Relaxed structures from a DFT study of Br on C's site in C (Fd-3m)

They can include metastable forms, forms that only their symmetry keeps from distorting, and reference structures, such as a clean host or a free molecule. Many lattices were held, and may come from another functional.

A supercell with the defect (1 Br and 63 C atoms, charge +1), relaxed in r2SCAN:
64
Lattice="0 0 7.1222 0 -7.1222 0 7.1222 0 0" pbc="T T T"
C 4.01 -6.672 0.44
C 0.45 -3.112 0.44
C 3.995 -3.127 0.443
C 5.745 -1.377 0.393
C 2.231 -4.891 0.454
C 5.743 -4.826 0.454
C 2.296 -1.379 0.454
Br 0.277 -6.845 0.612
C 3.13 -5.788 1.34
C 1.334 -3.992 1.34
C 4.866 -3.971 1.334
C 3.151 -2.256 1.334
C 6.693 -2.22 1.319
C 4.902 -0.429 1.319
C 6.506 -5.513 1.506
C 1.609 -0.616 1.506
C 3.998 -4.885 2.233
C 2.237 -3.124 2.233
C 5.787 -3.094 2.225
C 4.028 -1.335 2.225
C 2.296 -6.686 2.269
C 5.745 -6.626 2.267
C 0.436 -4.826 2.269
C 0.496 -1.377 2.267
C 1.338 -5.784 3.122
C 4.864 -5.772 3.148
C 3.114 -4.008 3.12
C 6.677 -3.971 3.146
C 1.35 -2.258 3.148
C 4.905 -2.217 3.107
C 3.151 -0.444 3.146
C 6.693 -0.429 3.109
C 0.45 -6.672 4.002
C 3.995 -6.676 4.016
C 2.224 -4.898 4.011
C 5.779 -4.885 4.014
C 0.446 -3.127 4.016
C 4.008 -3.114 4.004
C 2.237 -1.343 4.014
C 5.787 -1.335 3.983
C 3.115 -5.792 4.897
C 6.672 -5.788 4.882
C 1.33 -4.007 4.897
C 4.892 -4.008 4.897
C 6.677 -2.256 4.861
C 3.114 -2.23 4.897
C 1.334 -0.45 4.882
C 4.866 -0.444 4.861
C 5.743 -6.686 5.715
C 0.435 -1.379 5.715
C 2.231 -6.686 5.781
C 0.436 -4.891 5.781
C 4 -4.898 5.787
C 2.224 -3.121 5.787
C 5.779 -3.124 5.774
C 3.998 -1.343 5.774
C 6.506 -0.616 6.402
C 1.407 -5.715 6.605
C 4.889 -5.784 6.674
C 3.115 -4.007 6.681
C 6.672 -3.992 6.677
C 4.864 -2.258 6.662
C 1.338 -2.233 6.674
C 3.13 -0.45 6.677

A supercell with the defect (1 Br and 215 C atoms, charge +1), relaxed in r2SCAN:
216
Lattice="0 0 10.6834 0 -10.6834 0 10.6834 0 0" pbc="T T T"
C 4.021 -10.241 0.448
C 7.558 -10.231 0.437
C 5.785 -8.453 0.446
C 0.443 -6.664 0.448
C 4.01 -6.674 0.448
C 7.543 -6.652 0.446
C 2.23 -4.899 0.446
C 5.784 -4.9 0.445
C 9.346 -4.892 0.443
C 0.453 -3.124 0.438
C 4.032 -3.141 0.446
C 7.553 -3.131 0.436
C 9.302 -1.38 0.387
C 5.792 -1.338 0.443
C 2.237 -8.448 0.457
C 9.294 -8.379 0.458
C 2.307 -1.389 0.459
Br 0.283 -10.405 0.608
C 3.139 -9.353 1.345
C 6.672 -9.34 1.337
C 4.899 -7.563 1.339
C 1.331 -7.547 1.344
C 8.41 -7.517 1.341
C 3.12 -5.785 1.339
C 6.667 -5.774 1.336
C 10.234 -5.775 1.34
C 1.343 -4.011 1.337
C 4.91 -4.017 1.336
C 8.458 -4.002 1.331
C 3.168 -2.274 1.341
C 6.681 -2.226 1.331
C 10.258 -2.226 1.316
C 4.909 -0.449 1.34
C 8.456 -0.426 1.316
C 10.062 -9.07 1.512
C 1.624 -0.62 1.518
C 5.792 -10.236 2.229
C 4.015 -8.454 2.232
C 7.546 -8.439 2.235
C 2.23 -6.67 2.232
C 5.784 -6.67 2.23
C 9.336 -6.648 2.238
C 0.448 -4.892 2.228
C 4.014 -4.901 2.23
C 7.566 -4.887 2.227
C 2.245 -3.138 2.235
C 5.797 -3.118 2.227
C 9.356 -3.108 2.218
C 4.037 -1.348 2.239
C 7.575 -1.329 2.219
C 2.31 -10.25 2.283
C 9.303 -10.183 2.271
C 0.433 -8.379 2.28
C 0.504 -1.38 2.272
C 1.342 -9.343 3.133
C 4.905 -9.346 3.124
C 3.119 -7.565 3.12
C 6.667 -7.556 3.123
C 1.338 -5.78 3.124
C 4.898 -5.786 3.12
C 8.452 -5.771 3.122
C 3.127 -4.016 3.123
C 6.682 -4.002 3.116
C 10.243 -4.002 3.117
C 4.913 -2.232 3.123
C 8.467 -2.217 3.107
C 6.681 -0.441 3.117
C 10.258 -0.426 3.119
C 8.42 -9.324 3.154
C 10.233 -7.517 3.164
C 1.36 -2.263 3.155
C 3.17 -0.45 3.167
C 0.454 -10.231 4.016
C 4.034 -10.24 4.033
C 7.553 -10.23 4.021
C 2.231 -8.453 4.014
C 5.785 -8.452 4.013
C 9.34 -8.439 4.028
C 0.445 -6.652 4.031
C 4.008 -6.676 4.011
C 7.564 -6.669 4.01
C 2.232 -4.899 4.013
C 5.79 -4.895 4.008
C 9.348 -4.887 4.008
C 0.454 -3.131 4.021
C 4.016 -3.12 4.011
C 7.573 -3.111 4.001
C 2.246 -1.344 4.029
C 5.797 -1.337 4.009
C 9.356 -1.329 3.999
C 3.123 -9.347 4.905
C 6.668 -9.344 4.906
C 10.237 -9.34 4.903
C 1.337 -7.561 4.905
C 4.895 -7.565 4.901
C 8.451 -7.556 4.907
C 3.118 -5.789 4.901
C 6.676 -5.783 4.899
C 10.238 -5.774 4.907
C 1.339 -4.016 4.906
C 4.901 -4.008 4.899
C 8.458 -4.002 4.892
C 3.128 -2.232 4.908
C 6.682 -2.225 4.893
C 10.243 -2.226 4.893
C 1.344 -0.446 4.903
C 4.91 -0.445 4.908
C 8.458 -0.441 4.893
C 2.231 -10.239 5.789
C 5.784 -10.238 5.79
C 9.346 -10.236 5.783
C 0.445 -8.453 5.789
C 4.007 -8.456 5.792
C 7.562 -8.452 5.789
C 2.228 -6.677 5.792
C 5.785 -6.675 5.789
C 9.345 -6.67 5.791
C 0.446 -4.9 5.79
C 4.009 -4.899 5.789
C 7.567 -4.895 5.785
C 2.232 -3.123 5.79
C 5.789 -3.117 5.785
C 9.348 -3.118 5.778
C 0.448 -1.338 5.783
C 4.014 -1.339 5.791
C 7.566 -1.337 5.778
C 1.336 -9.348 6.674
C 4.896 -9.348 6.679
C 8.45 -9.346 6.67
C 3.116 -7.567 6.681
C 6.673 -7.565 6.679
C 10.235 -7.563 6.676
C 1.335 -5.788 6.679
C 4.896 -5.788 6.679
C 8.454 -5.786 6.676
C 3.118 -4.011 6.68
C 6.675 -4.008 6.674
C 10.238 -4.017 6.665
C 1.338 -2.233 6.67
C 4.898 -2.229 6.677
C 8.452 -2.232 6.661
C 3.12 -0.448 6.676
C 6.667 -0.445 6.664
C 10.234 -0.449 6.665
C 7.542 -10.24 7.541
C 0.445 -3.141 7.542
C 9.335 -1.348 7.537
C 0.443 -10.241 7.554
C 4.01 -10.242 7.564
C 2.225 -8.46 7.566
C 5.782 -8.456 7.568
C 9.342 -8.454 7.559
C 0.443 -6.674 7.565
C 4.005 -6.679 7.569
C 7.563 -6.676 7.566
C 2.228 -4.902 7.568
C 5.785 -4.899 7.566
C 9.345 -4.901 7.56
C 4.008 -3.121 7.567
C 7.564 -3.12 7.559
C 2.23 -1.341 7.56
C 5.783 -1.339 7.56
C 3.125 -9.352 8.449
C 10.229 -9.353 8.436
C 1.332 -7.559 8.45
C 8.451 -4.016 8.447
C 10.233 -2.274 8.406
C 6.667 -2.232 8.447
C 1.331 -0.454 8.436
C 8.408 -0.45 8.405
C 6.669 -9.347 8.451
C 4.894 -7.567 8.458
C 8.454 -7.565 8.455
C 3.116 -5.79 8.458
C 6.673 -5.789 8.456
C 10.235 -5.785 8.454
C 1.336 -4.014 8.452
C 4.895 -4.011 8.456
C 3.119 -2.229 8.456
C 4.898 -0.448 8.454
C 2.237 -10.251 9.337
C 9.292 -10.25 9.265
C 5.785 -10.239 9.344
C 4.008 -8.46 9.35
C 7.56 -8.453 9.343
C 0.434 -8.448 9.337
C 2.224 -6.676 9.35
C 5.782 -6.677 9.346
C 9.343 -6.67 9.344
C 0.445 -4.899 9.344
C 4.006 -4.902 9.347
C 7.562 -4.899 9.342
C 2.231 -3.122 9.344
C 5.785 -3.123 9.343
C 9.34 -3.138 9.329
C 0.432 -1.389 9.267
C 4.015 -1.341 9.344
C 7.545 -1.344 9.328
C 10.056 -0.62 9.951
C 1.413 -9.273 10.162
C 4.9 -9.348 10.238
C 8.441 -9.343 10.232
C 3.125 -7.559 10.242
C 6.669 -7.561 10.238
C 10.23 -7.547 10.243
C 1.336 -5.784 10.238
C 4.895 -5.788 10.239
C 8.45 -5.78 10.237
C 3.122 -4.014 10.238
C 6.668 -4.016 10.235
C 10.237 -4.011 10.231
C 8.42 -2.263 10.215
C 1.34 -2.24 10.235
C 4.904 -2.233 10.237
C 3.138 -0.454 10.244
C 6.672 -0.446 10.231

A supercell with the defect (1 Br and 63 C atoms, charge +1), relaxed in HSE06 with r2SCAN's correction to the forces for the k-mesh:
64
Lattice="0 0 7.0868 0 -7.0868 0 7.0868 0 0" pbc="T T T"
C 3.993 -6.639 0.438
C 5.717 -4.804 0.448
C 0.45 -3.097 0.438
C 3.978 -3.112 0.441
C 5.719 -1.37 0.392
C 2.222 -4.868 0.453
C 2.287 -1.372 0.45
Br 0.277 -6.819 0.611
C 3.116 -5.757 1.335
C 1.33 -3.972 1.335
C 4.845 -3.952 1.33
C 3.136 -2.243 1.33
C 6.661 -2.207 1.314
C 4.88 -0.427 1.314
C 6.479 -5.493 1.496
C 1.601 -0.608 1.502
C 3.983 -4.861 2.221
C 2.229 -3.108 2.222
C 5.763 -3.08 2.212
C 4.01 -1.328 2.213
C 2.289 -6.65 2.261
C 5.72 -6.596 2.255
C 0.44 -4.804 2.258
C 0.496 -1.37 2.256
C 1.333 -5.754 3.109
C 4.842 -5.743 3.133
C 3.101 -3.986 3.107
C 6.645 -3.952 3.13
C 1.345 -2.246 3.134
C 4.881 -2.206 3.094
C 3.137 -0.442 3.132
C 6.661 -0.427 3.095
C 0.45 -6.639 3.982
C 3.978 -6.642 3.997
C 2.217 -4.873 3.992
C 5.753 -4.861 3.992
C 0.447 -3.112 3.997
C 3.991 -3.099 3.984
C 2.229 -1.337 3.994
C 5.762 -1.328 3.964
C 6.645 -2.243 4.839
C 4.843 -0.442 4.838
C 3.1 -5.762 4.875
C 6.64 -5.757 4.859
C 1.325 -3.987 4.876
C 4.868 -3.986 4.874
C 3.1 -2.219 4.875
C 1.329 -0.446 4.86
C 5.714 -6.65 5.686
C 5.753 -3.108 5.746
C 0.438 -1.373 5.688
C 3.981 -1.337 5.746
C 2.222 -6.654 5.753
C 0.435 -4.868 5.753
C 3.983 -4.873 5.758
C 2.216 -3.106 5.759
C 6.473 -0.608 6.373
C 4.866 -5.754 6.642
C 1.396 -5.691 6.579
C 6.64 -3.972 6.645
C 1.332 -2.219 6.643
C 4.841 -2.246 6.63
C 3.115 -0.446 6.646
C 3.099 -3.987 6.65

A supercell with the defect (1 Br and 63 C atoms, charge +1), relaxed in PBEsol with r2SCAN's correction to the forces for the k-mesh:
64
Lattice="0 0 7.1099 0 -7.1099 0 7.1099 0 0" pbc="T T T"
C 4.006 -6.661 0.439
C 0.452 -3.106 0.439
C 3.991 -3.123 0.442
C 5.739 -1.373 0.392
C 2.229 -4.885 0.457
C 5.734 -4.819 0.451
C 2.295 -1.379 0.453
Br 0.291 -6.828 0.6
C 3.126 -5.776 1.341
C 1.333 -3.984 1.34
C 4.859 -3.962 1.334
C 3.148 -2.252 1.334
C 6.684 -2.21 1.317
C 4.898 -0.427 1.318
C 6.489 -5.498 1.511
C 1.621 -0.624 1.523
C 3.995 -4.876 2.229
C 2.237 -3.119 2.229
C 5.782 -3.087 2.219
C 4.026 -1.332 2.22
C 2.297 -6.673 2.27
C 5.741 -6.618 2.26
C 0.44 -4.819 2.267
C 0.499 -1.373 2.262
C 1.338 -5.772 3.12
C 4.857 -5.761 3.144
C 3.111 -3.999 3.118
C 6.667 -3.962 3.142
C 1.35 -2.253 3.144
C 4.898 -2.212 3.103
C 3.149 -0.443 3.144
C 6.683 -0.427 3.103
C 0.452 -6.661 3.995
C 3.991 -6.664 4.01
C 2.224 -4.889 4.006
C 5.772 -4.876 4.006
C 0.449 -3.123 4.01
C 4.004 -3.109 3.997
C 2.238 -1.341 4.007
C 5.781 -1.332 3.975
C 3.11 -5.78 4.891
C 6.66 -5.776 4.875
C 1.33 -4 4.892
C 4.883 -3.999 4.89
C 6.667 -2.252 4.853
C 3.11 -2.226 4.891
C 1.333 -0.449 4.876
C 4.857 -0.443 4.852
C 5.731 -6.673 5.704
C 0.438 -1.379 5.706
C 2.23 -6.679 5.771
C 0.434 -4.885 5.772
C 3.995 -4.889 5.777
C 2.223 -3.117 5.778
C 5.772 -3.119 5.764
C 3.994 -1.341 5.763
C 6.478 -0.624 6.38
C 1.401 -5.711 6.6
C 4.881 -5.772 6.663
C 3.109 -4 6.671
C 6.661 -3.984 6.668
C 4.857 -2.253 6.651
C 1.336 -2.226 6.665
C 3.125 -0.449 6.668
